Relaxed structures: Sn2Si5C

In Sn2Si5C, every Sn atom was replaced by Ge or Pb. Each began in the structure of Sn2Si5C, and the atoms and the lattice relaxed within its symmetry.

Sn2Si5C (Cmm2), relaxed in LAK (VASP):
{"group": "Cmm2", "cell": {"a": 7.685, "b": 7.832, "c": 5.576}, "sites": [["C", "2b", 0, 0.5, 0.5299], ["Si", "2a", 0, 0, 0.5327], ["Si", "4c", 0.25, 0.25, 0.9672], ["Si", "4d", 0.222, 0.5, 0.7292], ["Sn", "4e", 0, 0.2658, 0.2723]]}

Ge2Si5C (Cmm2), relaxed in r2SCAN (VASP):
{"group": "Cmm2", "cell": {"a": 7.388, "b": 7.435, "c": 5.241}, "sites": [["C", "2b", 0, 0.5, 0.5089], ["Ge", "4e", 0, 0.2688, 0.2722], ["Si", "2a", 0, 0, 0.5117], ["Si", "4c", 0.25, 0.25, 0.9917], ["Si", "4d", 0.2228, 0.5, 0.7258]]}

Ge2Si5C (Cmm2), relaxed in PBEsol (Quantum ESPRESSO):
{"group": "Cmm2", "cell": {"a": 7.377, "b": 7.418, "c": 5.226}, "sites": [["C", "2b", 0, 0.5, 0.5066], ["Ge", "4e", 0, 0.269, 0.2735], ["Si", "2a", 0, 0, 0.5147], ["Si", "4c", 0.25, 0.25, 0.9912], ["Si", "4d", 0.2208, 0.5, 0.7247]]}

Pb2Si5C (Cmm2), relaxed in PBEsol (Quantum ESPRESSO):
{"group": "Cmm2", "cell": {"a": 7.14, "b": 7.966, "c": 5.995}, "sites": [["C", "2b", 0, 0.5, 0.5517], ["Pb", "4e", 0, 0.2727, 0.2858], ["Si", "2a", 0, 0, 0.5328], ["Si", "4c", 0.25, 0.25, 0.9424], ["Si", "4d", 0.2182, 0.5, 0.7296]]}

Pb2Si5C (Cmm2), relaxed in LAK (VASP):
{"group": "Cmm2", "cell": {"a": 7.313, "b": 8.033, "c": 6.07}, "sites": [["C", "2b", 0, 0.5, 0.5606], ["Pb", "4e", 0, 0.2701, 0.2811], ["Si", "2a", 0, 0, 0.534], ["Si", "4c", 0.25, 0.25, 0.9418], ["Si", "4d", 0.2201, 0.5, 0.7297]]}

Pb2Si5C (Cmm2), held on the lattice of Sn2Si5C, relaxed in r2SCAN (VASP):
{"group": "Cmm2", "cell": {"a": 7.607, "b": 7.764, "c": 5.522}, "sites": [["C", "2b", 0, 0.5, 0.5335], ["Pb", "4e", 0, 0.2576, 0.2725], ["Si", "2a", 0, 0, 0.5584], ["Si", "4c", 0.25, 0.25, 0.955], ["Si", "4d", 0.2139, 0.5, 0.7265]]}

Pb2Si5C (Cmm2), held on the lattice of Sn2Si5C, relaxed in PBEsol (Quantum ESPRESSO):
{"group": "Cmm2", "cell": {"a": 7.574, "b": 7.75, "c": 5.507}, "sites": [["C", "2b", 0, 0.5, 0.5226], ["Pb", "4e", 0, 0.2515, 0.2756], ["Si", "2a", 0, 0, 0.5793], ["Si", "4c", 0.25, 0.25, 0.95], ["Si", "4d", 0.2066, 0.5, 0.7234]]}
